Computed properties of Cu6ZnGe (P-6m2)

The starting structure is that of Mn3Ga (P6_3/mmc), with Ga replaced by equal parts of Zn and Ge and Mn replaced by Cu in one ordered arrangement.

How was it computed?
PBEsol: plane-wave DFT (VASP), gave the structure
PET-OMAD-S: machine-learned potential, relaxed for itself

Computing times, on virtual CPUs of a shared server
Method | k-points | One run
PBEsol (VASP) | 9×9×9 | 2.8 min on 1 CPU
MS2 (VASP) | 9×9×9 | 4.6 min on 4 CPUs
PET-OMAD-S | n/a | under 1 s on 1 CPU
One run is the wall time to compute the 8-atom cell from scratch, at fixed geometry with those k-points, plus any analysis of its bands, orbitals and charges, which differs between methods.

The density of states is a broadened average over interpolated bands, and can be 20% or more from the value at the Fermi level itself. The k-mesh alone can make changes of about 3% in the density of states, so its trend here is hardly resolved.

What does the calculation predict?
Property | PBEsol | PET-OMAD-S
Formation energy (eV/atom) | −0.056 | −0.066
Volume per atom (Å³) | 12.00 | 11.98
Bulk modulus (GPa) | n/a | 134
Density of states at E_F (states/eV per atom) | 0.30 | n/a

It has no band gap in PBEsol.

What is known of its stability?
At 0 K, PET-OMAD-S finds no imaginary vibration in a supercell of 64 atoms.

Where are the atoms?
The crystal is hexagonal, P-6m2 (No. 187), with a = 5.148 Å, c = 4.182 Å. Its sites are Cu 3k (0.1648, 0.3297, 1/2), 3j (0.3318, 0.1659, 0); Zn 1f (2/3, 1/3, 1/2); Ge 1c (1/3, 2/3, 0).